Relaxed structures: SnGe

The crystal structure of SnGe was changed from P3m1 to zinc blende, NiAs type or wurtzite. The composition was held, and the atoms and the lattice relaxed within each structure's symmetry.

SnGe (P3m1), relaxed in r2SCAN (VASP):
{"group": "P3m1", "cell": {"a": 4.333, "c": 21.416}, "sites": [["Ge", "1a", 0, 0, 0.0066], ["Ge", "1a", 0, 0, 0.375], ["Ge", "1b", "1/3", "2/3", 0.0403], ["Ge", "1b", "1/3", "2/3", 0.5408], ["Ge", "1b", "1/3", "2/3", 0.6558], ["Ge", "1c", "2/3", "1/3", 0.3412], ["Sn", "1a", 0, 0, 0.4994], ["Sn", "1a", 0, 0, 0.8828], ["Sn", "1b", "1/3", "2/3", 0.164], ["Sn", "1c", "2/3", "1/3", 0.2174], ["Sn", "1c", "2/3", "1/3", 0.6973], ["Sn", "1c", "2/3", "1/3", 0.8294]]}

SnGe (P3m1), relaxed in PBEsol (VASP):
{"group": "P3m1", "cell": {"a": 4.314, "c": 21.402}, "sites": [["Ge", "1a", 0, 0, 0.0069], ["Ge", "1a", 0, 0, 0.375], ["Ge", "1b", "1/3", "2/3", 0.0399], ["Ge", "1b", "1/3", "2/3", 0.5407], ["Ge", "1b", "1/3", "2/3", 0.6557], ["Ge", "1c", "2/3", "1/3", 0.3418], ["Sn", "1a", 0, 0, 0.4993], ["Sn", "1a", 0, 0, 0.8834], ["Sn", "1b", "1/3", "2/3", 0.1634], ["Sn", "1c", "2/3", "1/3", 0.2182], ["Sn", "1c", "2/3", "1/3", 0.6971], ["Sn", "1c", "2/3", "1/3", 0.8287]]}

SnGe (P63/mmc), relaxed in r2SCAN (VASP):
{"group": "P6_3/mmc", "cell": {"a": 4.019, "c": 6.894}, "sites": [["Ge", "2c", "1/3", "2/3", 0.25], ["Sn", "2a", 0, 0, 0]]}

SnGe (P63/mmc), relaxed in PBEsol (VASP):
{"group": "P6_3/mmc", "cell": {"a": 3.891, "c": 7.146}, "sites": [["Ge", "2c", "1/3", "2/3", 0.25], ["Sn", "2a", 0, 0, 0]]}
